Relaxed structures: Ca2RhNi2

In Ca2RhNi2, every Rh atom was replaced by Cu, Ru or Au. Each began in the structure of Ca2RhNi2, and the atoms and the lattice relaxed within its symmetry.

Ca2RhNi2 (Immm), relaxed in PBEsol (our DFT code):
{"group": "Immm", "cell": {"a": 4.272, "b": 4.835, "c": 8.671}, "sites": [["Ca", "4i", 0, 0, 0.3026], ["Ni", "4g", 0, 0.2524, 0], ["Rh", "2b", 0, 0.5, 0.5]]}

Ca2RhNi2 (Immm), relaxed in AM05 (VASP):
{"group": "Immm", "cell": {"a": 4.269, "b": 4.849, "c": 8.687}, "sites": [["Ca", "4i", 0, 0, 0.3027], ["Ni", "4g", 0, 0.2515, 0], ["Rh", "2b", 0, 0.5, 0.5]]}

Ca2RhNi2 (Immm), relaxed in r2SCAN+rVV10 (our DFT code):
{"group": "Immm", "cell": {"a": 4.285, "b": 4.837, "c": 8.721}, "sites": [["Ca", "4i", 0, 0, 0.3028], ["Ni", "4g", 0, 0.2524, 0], ["Rh", "2b", 0, 0.5, 0.5]]}

Ca2CuNi2 (Immm), relaxed in AM05 (VASP):
{"group": "Immm", "cell": {"a": 4.167, "b": 5.01, "c": 8.58}, "sites": [["Ca", "4i", 0, 0, 0.3044], ["Cu", "2b", 0, 0.5, 0.5], ["Ni", "4g", 0, 0.2528, 0]]}

Ca2CuNi2 (Immm), relaxed in r2SCAN+rVV10 (our DFT code):
{"group": "Immm", "cell": {"a": 4.172, "b": 4.996, "c": 8.62}, "sites": [["Ca", "4i", 0, 0, 0.3048], ["Cu", "2b", 0, 0.5, 0.5], ["Ni", "4g", 0, 0.2516, 0]]}

Ca2RuNi2 (Immm), relaxed in PBEsol (our DFT code):
{"group": "Immm", "cell": {"a": 4.184, "b": 4.866, "c": 8.875}, "sites": [["Ca", "4i", 0, 0, 0.3026], ["Ni", "4g", 0, 0.2474, 0], ["Ru", "2b", 0, 0.5, 0.5]]}

Ca2RuNi2 (Immm), relaxed in AM05 (VASP):
{"group": "Immm", "cell": {"a": 4.178, "b": 4.883, "c": 8.89}, "sites": [["Ca", "4i", 0, 0, 0.3028], ["Ni", "4g", 0, 0.2459, 0], ["Ru", "2b", 0, 0.5, 0.5]]}

Ca2RuNi2 (Immm), relaxed in r2SCAN+rVV10 (our DFT code):
{"group": "Immm", "cell": {"a": 4.185, "b": 4.882, "c": 8.951}, "sites": [["Ca", "4i", 0, 0, 0.3032], ["Ni", "4g", 0, 0.2465, 0], ["Ru", "2b", 0, 0.5, 0.5]]}

Ca2AuNi2 (Immm), relaxed in PBEsol (our DFT code):
{"group": "Immm", "cell": {"a": 4.318, "b": 5.14, "c": 8.457}, "sites": [["Au", "2b", 0, 0.5, 0.5], ["Ca", "4i", 0, 0, 0.2994], ["Ni", "4g", 0, 0.2694, 0]]}

Ca2AuNi2 (Immm), relaxed in AM05 (VASP):
{"group": "Immm", "cell": {"a": 4.322, "b": 5.151, "c": 8.473}, "sites": [["Au", "2b", 0, 0.5, 0.5], ["Ca", "4i", 0, 0, 0.2997], ["Ni", "4g", 0, 0.2686, 0]]}

Ca2AuNi2 (Immm), relaxed in r2SCAN+rVV10 (our DFT code):
{"group": "Immm", "cell": {"a": 4.329, "b": 5.156, "c": 8.482}, "sites": [["Au", "2b", 0, 0.5, 0.5], ["Ca", "4i", 0, 0, 0.2991], ["Ni", "4g", 0, 0.2711, 0]]}

Ca2AuNi2 (Immm), held on the lattice of Ca2RhNi2, relaxed in r2SCAN (our DFT code):
{"group": "Immm", "cell": {"a": 4.3, "b": 4.854, "c": 8.775}, "sites": [["Au", "2b", 0, 0.5, 0.5], ["Ca", "4i", 0, 0, 0.3012], ["Ni", "4g", 0, 0.2654, 0]]}

Ca2AuNi2 (Immm), held on the lattice of Ca2RhNi2, relaxed in PBEsol (our DFT code):
{"group": "Immm", "cell": {"a": 4.272, "b": 4.835, "c": 8.671}, "sites": [["Au", "2b", 0, 0.5, 0.5], ["Ca", "4i", 0, 0, 0.3004], ["Ni", "4g", 0, 0.2648, 0]]}

Ca2AuNi2 (Immm), held on the lattice of Ca2RhNi2, relaxed in AM05 (VASP):
{"group": "Immm", "cell": {"a": 4.269, "b": 4.849, "c": 8.687}, "sites": [["Au", "2b", 0, 0.5, 0.5], ["Ca", "4i", 0, 0, 0.3007], ["Ni", "4g", 0, 0.2645, 0]]}

Ca2AuNi2 (Immm), held on the lattice of Ca2RhNi2, relaxed in r2SCAN+rVV10 (our DFT code):
{"group": "Immm", "cell": {"a": 4.285, "b": 4.837, "c": 8.721}, "sites": [["Au", "2b", 0, 0.5, 0.5], ["Ca", "4i", 0, 0, 0.3005], ["Ni", "4g", 0, 0.2655, 0]]}
